Crystal record: CsRbCuInCl6 (F-43m)

This crystal was modelled from Cs2AgInBr6 (Fm-3m) by replacing 50% of the Cs by Rb in an ordered pattern, then replacing Br by Cl, then replacing Ag by Cu.

Method
Structure relaxed by PBEsol in the program GPAW. Relaxed separately: the machine-learned potential PET-MAD-S 1.6.

Computing times, on virtual CPUs of a shared server
Method | k-points | One run
PBEsol (GPAW) | 6×6×6 | 3.3 min on 2 CPUs
PET-MAD-S 1.6 | n/a | under 1 s on 1 CPU
One run is the wall time to compute the 10-atom cell from scratch, at fixed geometry with those k-points, plus any analysis of its bands, orbitals and charges, which differs between methods.

A machine-learned potential finds that this structure, once disturbed, distorts and gains at least 16 meV per atom. The density of states is a broadened average over interpolated bands, and can be 20% or more from the value at the Fermi level itself. The orbitals' densities at the program's own Fermi level add up to more than the PBEsol density of states. Two such values in three are over 10% too low, and some by half.

Properties
Property | Method and value
Formation energy (eV/atom) | PBEsol gives −1.414, PET-MAD-S 1.6 gives −1.626
Volume per atom (Å³) | PBEsol gives 25.39, PET-MAD-S 1.6 gives 26.23
Density of states at E_F (states/eV per atom) | PBEsol gives 0.08

It has no band gap in PBEsol, and the states at the Fermi level are mainly Cu d.

Stability
At 0 K, PET-MAD-S 1.6 finds almost no stiffness against one strain.

Structure
data_CsRbCuInCl6
_symmetry_space_group_name_H-M 'F-43m'
_symmetry_Int_Tables_number 216
_cell_length_a 10.052
_cell_length_b 10.052
_cell_length_c 10.052
_cell_angle_alpha 90
_cell_angle_beta 90
_cell_angle_gamma 90
loop_
_atom_site_label
_atom_site_fract_x
_atom_site_fract_y
_atom_site_fract_z
Cl1 0 0 0.254
Cu1 0 0 0.5
In1 0 0 0
Rb1 0.25 0.25 0.75
Cs1 0.25 0.25 0.25